Relaxed structures: VIr3

The amount of Zr in VIr3 was varied, by putting it in place of one V atom in cells of 32 and 16 atoms. In each cell the atoms and the lattice relaxed.

VIr3 (Pm-3m), relaxed in BEEF-vdW (VASP):
{"group": "Pm-3m", "cell": {"a": 3.843}, "sites": [["Ir", "3c", 0, 0.5, 0.5], ["V", "1a", 0, 0, 0]]}

VIr3 (Pm-3m), relaxed in rVV10 (Quantum ESPRESSO):
{"group": "Pm-3m", "cell": {"a": 3.864}, "sites": [["Ir", "3c", 0, 0.5, 0.5], ["V", "1a", 0, 0, 0]]}

VIr3 (Pm-3m), relaxed in HSEsol (our DFT code):
{"group": "Pm-3m", "cell": {"a": 3.768}, "sites": [["Ir", "3c", 0, 0.5, 0.5], ["V", "1a", 0, 0, 0]]}

Zr substituting for V in VIr3 (Pm-3m), 12.5% Zr, relaxed in r2SCAN (our DFT code):
{"group": "Pm-3m", "cell": {"a": 7.658}, "sites": [["Ir", "12i", 0, 0.2558, 0.2558], ["Ir", "12j", 0.2509, 0.2509, 0.5], ["V", "1b", 0.5, 0.5, 0.5], ["V", "3c", 0, 0.5, 0.5], ["V", "3d", 0, 0, 0.5], ["Zr", "1a", 0, 0, 0]]}

Zr substituting for V in VIr3 (Pm-3m), 12.5% Zr, relaxed in PBEsol (our DFT code):
{"group": "Pm-3m", "cell": {"a": 7.625}, "sites": [["Ir", "12i", 0, 0.2556, 0.2556], ["Ir", "12j", 0.2509, 0.2509, 0.5], ["V", "1b", 0.5, 0.5, 0.5], ["V", "3c", 0, 0.5, 0.5], ["V", "3d", 0, 0, 0.5], ["Zr", "1a", 0, 0, 0]]}

Zr substituting for V in VIr3 (Pm-3m), 12.5% Zr, relaxed in BEEF-vdW (VASP):
{"group": "Pm-3m", "cell": {"a": 7.724}, "sites": [["Ir", "12i", 0, 0.2557, 0.2557], ["Ir", "12j", 0.2509, 0.2509, 0.5], ["V", "1b", 0.5, 0.5, 0.5], ["V", "3c", 0, 0.5, 0.5], ["V", "3d", 0, 0, 0.5], ["Zr", "1a", 0, 0, 0]]}

Zr substituting for V in VIr3 (Pm-3m), 12.5% Zr, relaxed in HSE06 (our DFT code):
{"group": "Pm-3m", "cell": {"a": 7.619}, "sites": [["Ir", "12i", 0, 0.2558, 0.2558], ["Ir", "12j", 0.2508, 0.2508, 0.5], ["V", "1b", 0.5, 0.5, 0.5], ["V", "3c", 0, 0.5, 0.5], ["V", "3d", 0, 0, 0.5], ["Zr", "1a", 0, 0, 0]]}

Zr substituting for V in VIr3 (Pm-3m), 12.5% Zr, relaxed in HSEsol (our DFT code):
{"group": "Pm-3m", "cell": {"a": 7.573}, "sites": [["Ir", "12i", 0, 0.2558, 0.2558], ["Ir", "12j", 0.2508, 0.2508, 0.5], ["V", "1b", 0.5, 0.5, 0.5], ["V", "3c", 0, 0.5, 0.5], ["V", "3d", 0, 0, 0.5], ["Zr", "1a", 0, 0, 0]]}

Zr substituting for V in VIr3 (Pm-3m), 25% Zr, relaxed in r2SCAN (our DFT code):
{"group": "Im-3m", "cell": {"a": 7.698}, "sites": [["Ir", "24h", 0, 0.2554, 0.2554], ["V", "6b", 0, 0, 0.5], ["Zr", "2a", 0, 0, 0]]}

Zr substituting for V in VIr3 (Pm-3m), 25% Zr, relaxed in PBEsol (our DFT code):
{"group": "Im-3m", "cell": {"a": 7.664}, "sites": [["Ir", "24h", 0, 0.2552, 0.2552], ["V", "6b", 0, 0, 0.5], ["Zr", "2a", 0, 0, 0]]}

Zr substituting for V in VIr3 (Pm-3m), 25% Zr, relaxed in BEEF-vdW (VASP):
{"group": "Im-3m", "cell": {"a": 7.764}, "sites": [["Ir", "24h", 0, 0.2552, 0.2552], ["V", "6b", 0, 0, 0.5], ["Zr", "2a", 0, 0, 0]]}

Zr substituting for V in VIr3 (Pm-3m), 25% Zr, relaxed in rVV10 (Quantum ESPRESSO):
{"group": "Im-3m", "cell": {"a": 7.806}, "sites": [["Ir", "24h", 0, 0.2551, 0.2551], ["V", "6b", 0, 0, 0.5], ["Zr", "2a", 0, 0, 0]]}

Zr substituting for V in VIr3 (Pm-3m), 25% Zr, relaxed in HSE06 (our DFT code):
{"group": "Im-3m", "cell": {"a": 7.659}, "sites": [["Ir", "24h", 0, 0.2552, 0.2552], ["V", "6b", 0, 0, 0.5], ["Zr", "2a", 0, 0, 0]]}

Zr substituting for V in VIr3 (Pm-3m), 25% Zr, relaxed in HSEsol (our DFT code):
{"group": "Im-3m", "cell": {"a": 7.612}, "sites": [["Ir", "24h", 0, 0.2551, 0.2551], ["V", "6b", 0, 0, 0.5], ["Zr", "2a", 0, 0, 0]]}
